Computed properties of TiTaSe2Te2 (Pm)

This crystal was derived from TiNbSe2Te2 (Pm; itself made from TiTe2 by substitution) by replacing Nb by Ta.

The geometry is from PBE (VASP, 450 eV cutoff) under symmetry constraints. Values from the machine-learned potential MACE-MPA-0 follow a separate relaxation.

Computing times, on virtual CPUs of a shared server
Method | k-points | One run
PBE (VASP) | 7×11×6 | 2.5 min on 2 CPUs
r2SCAN (VASP) | 7×11×6 | 4.1 min on 4 CPUs
MACE-MPA-0 | n/a | under 1 s on 1 CPU
One run is the wall time to compute the 6-atom cell from scratch, at fixed geometry with those k-points, plus any analysis of its bands, orbitals and charges, which differs between methods.

The density of states is a broadened average over interpolated bands, and can be 20% or more from the value at the Fermi level itself.

Method | Formation energy (eV/atom) | Volume per atom (Å³) | Bulk modulus (GPa) | Density of states at E_F (states/eV per atom)
PBE | −0.738 | 27.30 | n/a | 0.54
MACE-MPA-0 | −0.785 | 27.56 | 19 | n/a

It has no band gap in PBE, and the states at the Fermi level are mainly Ti d and Ta d.

At 0 K, MACE-MPA-0 finds a vibration that is very soft or unstable.

The crystal is monoclinic (Pm). Its primitive cell in JSON:
{"lattice_angstrom": [[6.2939, 0.0, -0.1361], [0.0, 3.6225, 0.0], [-0.1369, 0.0, 7.1869]], "species": ["Ti", "Se", "Se", "Ta", "Te", "Te"], "fractional": [[0.4857, 0.5, 0.002], [0.1567, 0.5, 0.7783], [0.3494, 0.0, 0.2174], [0.0127, 0.0, 0.999], [0.6548, 0.0, 0.7504], [0.8406, 0.5, 0.2529]]}